Relaxed structures from a DFT study of Se on As's site in InAs (F-43m)

They can include metastable forms, forms that only their symmetry keeps from distorting, and reference structures, such as a clean host or a free molecule. Many lattices were held, and may come from another functional.

A supercell with the defect (31 As, 32 In and 1 Se atoms, charge +1), relaxed in r2SCAN:
64
Lattice="0 12.2627 0 -12.2627 0 0 0 0 12.2627" pbc="T T T"
In -3.08 3.064 0.001
In -0.001 6.143 0
In -9.198 9.181 0.001
In -6.119 12.261 0
Se -10.73 1.534 1.533
As -4.598 1.533 1.532
As -7.659 4.603 1.549
As -1.536 4.603 1.515
As -10.729 7.664 1.532
As -4.597 7.665 1.532
As -7.659 10.726 1.515
As -1.536 10.726 1.549
In -6.118 3.064 3.067
In -0.065 3.129 3.131
In -9.198 6.143 3.067
In -3.069 6.133 3.071
In -6.13 9.194 3.071
In -0.001 9.182 3.066
In -9.134 12.198 3.13
In -3.081 12.261 3.067
As -1.537 1.517 4.602
As -7.659 1.55 4.602
As -10.712 4.603 4.602
As -4.598 4.601 4.599
As -7.662 7.666 4.599
As -1.534 7.665 4.6
As -10.746 10.726 4.601
As -4.598 10.729 4.6
In -9.198 3.064 6.146
In -3.07 3.07 6.135
In -6.131 6.133 6.134
In -0.006 6.133 6.135
In -9.193 9.193 6.134
In -3.069 9.194 6.135
In -6.13 12.257 6.135
In -0.002 12.261 6.145
As -10.729 1.533 7.663
As -4.598 1.534 7.663
As -7.662 4.601 7.664
As -1.534 4.601 7.663
As -10.729 7.665 7.664
As -4.598 7.665 7.664
As -7.662 10.729 7.663
As -1.534 10.729 7.664
In -6.129 3.07 9.195
In -0.001 3.064 9.183
In -9.193 6.133 9.195
In -3.068 6.133 9.196
In -6.13 9.194 9.195
In -0.005 9.194 9.195
In -9.198 12.261 9.184
In -3.069 12.258 9.195
As -7.66 1.517 10.725
As -1.536 1.55 10.725
As -10.746 4.603 10.724
As -4.598 4.601 10.728
As -7.661 7.664 10.727
As -1.533 7.666 10.728
As -10.712 10.726 10.725
As -4.597 10.729 10.727
In -9.135 3.128 12.2
In -0.065 12.197 12.2
In -6.129 6.133 12.259
In -3.069 9.194 12.259

A supercell with the defect (107 As, 108 In and 1 Se atoms, charge +1), relaxed in r2SCAN:
216
Lattice="0 18.3941 0 -18.3941 0 0 0 0 18.3941" pbc="T T T"
In -12.241 0.002 0.002
In -3.087 3.064 0.002
In -6.133 6.134 -0.001
In -18.392 6.153 0.002
In -3.067 9.199 -0.001
In -12.26 12.261 -0.001
In -15.33 15.307 0.002
In -9.195 15.326 -0.001
Se -16.86 1.534 1.532
As -10.717 1.533 1.533
As -4.611 1.532 1.533
As -7.664 4.601 1.533
As -1.536 4.602 1.514
As -16.861 7.677 1.533
As -10.731 7.663 1.533
As -4.597 7.663 1.532
As -13.793 10.73 1.533
As -7.664 10.73 1.532
As -1.535 10.729 1.533
As -16.862 13.783 1.534
As -10.732 13.797 1.532
As -4.598 13.796 1.534
As -13.792 16.858 1.515
As -7.665 16.858 1.533
As -13.791 4.603 1.55
As -1.538 16.856 1.553
In -3.089 0.001 3.065
In -12.241 3.064 3.063
In -6.138 3.069 3.069
In -0.066 3.13 3.132
In -9.195 6.134 3.065
In -3.07 6.135 3.071
In -15.33 6.153 3.063
In -12.26 9.199 3.065
In -6.131 9.197 3.065
In -0.004 9.203 3.07
In -15.325 12.256 3.069
In -9.197 12.263 3.065
In -3.069 12.26 3.066
In -12.259 15.324 3.071
In -6.134 15.325 3.066
In 0.001 15.305 3.065
In -15.264 18.328 3.132
In -9.191 18.39 3.07
As -7.665 1.532 4.601
As -1.538 1.513 4.604
As -13.792 1.551 4.602
As -16.843 4.602 4.602
As -10.727 4.601 4.601
As -4.6 4.598 4.598
As -13.793 7.667 4.601
As -7.664 7.664 4.598
As -1.533 7.664 4.599
As -16.862 10.729 4.601
As -10.73 10.73 4.598
As -4.6 10.729 4.599
As -13.797 13.795 4.599
As -7.665 13.794 4.599
As -1.537 13.791 4.603
As -16.882 16.857 4.603
As -10.73 16.861 4.599
As -4.603 16.857 4.603
In -6.134 0 6.134
In -9.195 3.066 6.133
In -3.07 3.071 6.136
In -12.261 6.133 6.133
In -6.133 6.134 6.133
In -0.005 6.135 6.135
In -15.328 9.199 6.133
In -9.196 9.198 6.131
In -3.068 9.198 6.134
In -12.26 12.262 6.133
In -6.132 12.261 6.133
In 0 12.26 6.134
In -15.324 15.325 6.135
In -9.196 15.326 6.134
In -3.068 15.326 6.134
In -12.259 18.389 6.136
In 0 0.001 6.155
In -15.33 3.064 6.153
As -16.862 1.533 7.677
As -10.731 1.534 7.663
As -4.598 1.531 7.664
As -13.793 4.601 7.667
As -7.664 4.599 7.665
As -1.533 4.598 7.665
As -16.86 7.662 7.663
As -10.729 7.665 7.664
As -4.599 7.664 7.665
As -13.795 10.73 7.665
As -7.665 10.729 7.665
As -1.534 10.729 7.666
As -16.863 13.796 7.664
As -10.73 13.795 7.665
As -4.6 13.794 7.666
As -13.797 16.861 7.665
As -7.665 16.86 7.666
As -1.537 16.857 7.669
In -9.197 0 9.197
In -3.069 0 9.2
In -12.26 3.066 9.199
In -6.131 3.068 9.197
In -0.004 3.069 9.204
In -15.328 6.134 9.199
In -9.196 6.134 9.197
In -3.067 6.134 9.198
In -12.26 9.198 9.197
In -6.132 9.198 9.198
In 0 9.197 9.197
In -15.326 12.263 9.197
In -9.196 12.262 9.198
In -3.067 12.261 9.198
In -12.26 15.327 9.198
In -6.132 15.327 9.198
In 0 15.325 9.2
In -15.325 18.391 9.204
As -13.793 1.533 10.73
As -7.664 1.533 10.73
As -1.535 1.532 10.731
As -16.861 4.6 10.73
As -10.729 4.599 10.73
As -4.599 4.599 10.73
As -13.795 7.665 10.729
As -7.664 7.665 10.73
As -1.533 7.664 10.73
As -16.86 10.73 10.73
As -10.73 10.73 10.73
As -4.599 10.729 10.73
As -13.795 13.795 10.73
As -7.665 13.795 10.731
As -1.534 13.794 10.731
As -16.862 16.859 10.73
As -10.73 16.861 10.73
As -4.6 16.86 10.731
In -12.26 0.001 12.261
In -6.131 0 12.263
In -15.325 3.07 12.256
In -9.196 3.068 12.262
In -3.068 3.066 12.261
In -12.26 6.134 12.261
In -6.131 6.134 12.262
In 0.001 6.134 12.261
In -15.326 9.198 12.262
In -9.196 9.198 12.261
In -3.066 9.198 12.262
In -12.261 12.263 12.262
In -6.132 12.262 12.262
In 0 12.263 12.262
In -15.328 15.327 12.261
In -9.196 15.328 12.262
In -3.068 15.326 12.262
In -0.004 18.39 12.257
As -16.861 1.533 13.784
As -10.731 1.533 13.797
As -4.597 1.534 13.797
As -13.795 4.598 13.795
As -7.664 4.599 13.795
As -1.535 4.601 13.793
As -16.861 7.663 13.796
As -10.729 7.665 13.795
As -4.598 7.665 13.795
As -13.795 10.73 13.795
As -7.665 10.73 13.795
As -1.533 10.73 13.795
As -16.86 13.797 13.797
As -10.73 13.796 13.795
As -4.599 13.794 13.795
As -13.793 16.859 13.793
As -7.664 16.861 13.795
As -1.533 16.861 13.796
In -15.33 0.002 15.307
In -9.195 0.001 15.326
In -18.392 3.064 15.307
In -12.259 3.071 15.324
In -6.133 3.066 15.326
In -15.322 6.136 15.323
In -9.195 6.134 15.325
In -3.067 6.133 15.327
In -12.26 9.199 15.325
In -6.131 9.198 15.326
In 0.001 9.199 15.326
In -15.328 12.261 15.326
In -9.196 12.263 15.326
In -3.067 12.262 15.326
In -12.262 15.328 15.327
In -6.132 15.326 15.326
In -0.006 15.324 15.325
In -3.07 18.388 15.325
As -13.792 1.514 16.858
As -7.664 1.533 16.859
As -1.537 1.551 16.858
As -16.879 4.603 16.857
As -10.729 4.598 16.861
As -4.601 4.601 16.859
As -13.795 7.665 16.861
As -7.664 7.665 16.86
As -1.535 7.666 16.859
As -16.861 10.73 16.859
As -10.73 10.73 16.86
As -4.599 10.729 16.86
As -13.794 13.793 16.859
As -7.664 13.795 16.861
As -1.533 13.794 16.862
As -16.843 16.857 16.858
As -10.727 16.859 16.859
As -4.6 16.861 16.862
In -15.263 3.131 18.329
In -0.066 18.328 18.33
In -9.19 3.07 18.39
In -12.258 6.136 18.388
In -15.324 9.204 18.39
In -9.196 9.198 18.391
In -6.131 12.263 18.391
In -0.003 12.256 18.391
In -3.07 15.324 18.389
In -6.139 18.39 18.39

A supercell with the defect (31 As, 32 In and 1 Se atoms, charge +1), relaxed in HSE06 with r2SCAN's correction to the forces for the k-mesh:
64
Lattice="0 12.2189 0 -12.2189 0 0 0 0 12.2189" pbc="T T T"
In -3.071 3.053 0.001
In -0.002 6.122 -0.001
In -9.165 9.146 0.001
Se -10.692 1.529 1.527
As -4.582 1.526 1.526
As -7.631 4.586 1.544
As -1.532 4.586 1.51
As -10.691 7.635 1.527
As -4.581 7.638 1.527
As -7.633 10.688 1.509
As -1.53 10.688 1.544
In -6.095 3.053 3.056
In -0.066 3.12 3.121
In -9.164 6.122 3.056
In -3.058 6.111 3.06
In -0.001 9.147 3.055
In -6.108 9.162 3.059
In -9.1 12.154 3.119
In -3.071 12.217 3.056
As -7.633 1.545 4.586
As -1.531 1.511 4.585
As -10.674 4.586 4.587
As -4.581 4.585 4.583
As -7.635 7.639 4.582
As -1.528 7.637 4.584
As -10.708 10.688 4.584
As -4.583 10.69 4.584
In -9.165 3.053 6.126
In -3.058 3.059 6.113
In -6.108 6.112 6.111
In -0.005 6.112 6.114
In -9.161 9.161 6.112
In -3.058 9.161 6.113
In -6.108 12.214 6.112
In -0.002 12.216 6.124
As -10.691 1.526 7.636
As -4.582 1.529 7.636
As -7.634 4.585 7.637
As -1.528 4.585 7.636
As -10.691 7.638 7.637
As -4.581 7.636 7.636
As -7.634 10.689 7.634
As -1.529 10.691 7.637
In -0.001 3.053 9.149
In -9.164 12.216 9.15
In -6.108 3.06 9.162
In -9.16 6.112 9.163
In -3.057 6.111 9.163
In -6.107 9.161 9.161
In -0.005 9.162 9.162
In -3.059 12.215 9.162
As -7.632 1.512 10.686
As -1.531 1.545 10.687
As -10.708 4.586 10.686
As -4.582 4.585 10.69
As -7.633 7.636 10.689
As -1.528 7.639 10.689
As -10.673 10.687 10.688
As -4.58 10.69 10.688
In -9.1 3.118 12.155
In -6.107 6.112 12.216
In -3.057 9.162 12.216
In -6.096 12.216 12.217
In -0.065 12.153 12.155

A supercell with the defect (31 As, 32 In and 1 Se atoms, charge +1), relaxed in PBEsol with r2SCAN's correction to the forces for the k-mesh:
64
Lattice="0 12.2452 0 -12.2452 0 0 0 0 12.2452" pbc="T T T"
In -3.078 3.059 0
In -0.002 6.135 -0.001
In -9.184 9.166 0.001
Se -10.713 1.534 1.529
As -4.592 1.529 1.53
As -7.647 4.597 1.548
As -1.535 4.596 1.511
As -10.715 7.652 1.53
As -4.591 7.655 1.53
As -7.649 10.711 1.511
As -1.534 10.71 1.55
In -6.108 3.059 3.063
In -0.063 3.122 3.124
In -9.184 6.134 3.063
In -3.063 6.123 3.065
In -6.122 9.182 3.065
In -0.001 9.166 3.063
In -9.125 12.184 3.122
In -3.078 12.242 3.063
As -7.65 1.55 4.596
As -1.536 1.512 4.596
As -10.696 4.596 4.597
As -4.59 4.594 4.593
As -7.651 7.655 4.592
As -1.533 7.651 4.594
As -10.733 10.71 4.595
As -4.594 10.712 4.595
In -9.184 3.06 6.141
In -3.063 3.066 6.125
In -6.122 6.125 6.123
In -0.004 6.124 6.125
In -9.18 9.182 6.124
In -3.065 9.18 6.126
In -6.122 12.242 6.124
In -0.003 12.242 6.137
As -10.715 1.529 7.653
As -4.592 1.532 7.652
As -7.65 4.596 7.653
As -1.531 4.594 7.653
As -10.714 7.655 7.653
As -4.592 7.652 7.653
As -7.65 10.713 7.651
As -1.533 10.712 7.654
In -6.121 3.067 9.182
In 0 3.06 9.17
In -9.179 6.125 9.182
In -3.062 6.124 9.183
In -6.12 9.182 9.181
In -0.004 9.183 9.183
In -9.184 12.243 9.17
In -3.063 12.242 9.182
As -7.648 1.514 10.708
As -1.534 1.549 10.71
As -10.731 4.597 10.708
As -4.592 4.595 10.712
As -7.649 7.653 10.711
As -1.531 7.655 10.712
As -10.695 10.71 10.711
As -4.59 10.714 10.711
In -9.123 3.122 12.184
In -6.121 6.125 12.242
In -3.063 9.183 12.241
In -6.11 12.244 12.243
In -0.062 12.183 12.186
